Crystal record: Cd6SeS2Te3 (P31m)

Cd6SeS2Te3 was built from Zn2SeTe (P3m1; itself made from ZnTe by substitution) by replacing 66.7% of the Se by S in an ordered pattern, then replacing Zn by Cd.

How was it computed?
Structure relaxed by PBE in the program GPAW. Also run on that structure: the hybrid HSE06 (our DFT code). Relaxed separately: the machine-learned potential SevenNet-0 and r2SCAN (our DFT code).

Computing times, on virtual CPUs of a shared Intel Xeon (Granite Rapids) server
Method | k-points | One run
PBE (GPAW) | 4×4×4 | not given
r2SCAN (our DFT code) | 4×4×4 | 74 s on 1 CPU
HSE06 (our DFT code) | 2×2×2 | 5.9 min on 1 CPU
SevenNet-0 | n/a | under 1 s on 1 CPU
One run is the wall time to compute the 12-atom cell from scratch, at fixed geometry with those k-points, plus any analysis of its bands, orbitals and charges, which differs between methods.

Spin-orbit coupling is left out of the properties listed below, though the crystal holds Te. The formation energy's elemental references include the S8 molecule.

Where are the atoms?
The crystal is trigonal (P31m). Its primitive cell in POSCAR format:
Cd6SeS2Te3
1.0
0 0 7.2959
0 7.7119 0
-6.6787 -3.8559 0
Cd S Se Te
6 2 1 3
Direct
0.9792 0.3231 0
0.9792 0.6667 0.6564
0.9792 0.0102 0.3436
0.5273 0 0.6667
0.5273 0.3333 0.3333
0.512 0.6667 0
0.8783 0 0.6667
0.8783 0.3333 0.3333
0.8781 0.6667 0
0.3704 0.3297 0
0.3704 0.6667 0.663
0.3704 0.0036 0.337

What does the calculation predict?
Band gap (eV): PBE gives 0.12, HSE06 gives 0.95, r2SCAN gives 0.55
Formation energy (eV/atom): PBE gives −0.518, SevenNet-0 gives −0.534, r2SCAN gives −0.645
Volume per atom (Å³): PBE gives 31.31, SevenNet-0 gives 31.75, r2SCAN gives 30.71
Bulk modulus (GPa): SevenNet-0 gives 38
Harmonic-mean electron mass (m_e): r2SCAN gives 0.108
Harmonic-mean hole mass (m_e): r2SCAN gives 0.25

The PBE gap is so narrow that the bands may be crossed or inverted.

What is known of its stability?
At 0 K, SevenNet-0 finds no imaginary vibration at the zone centre.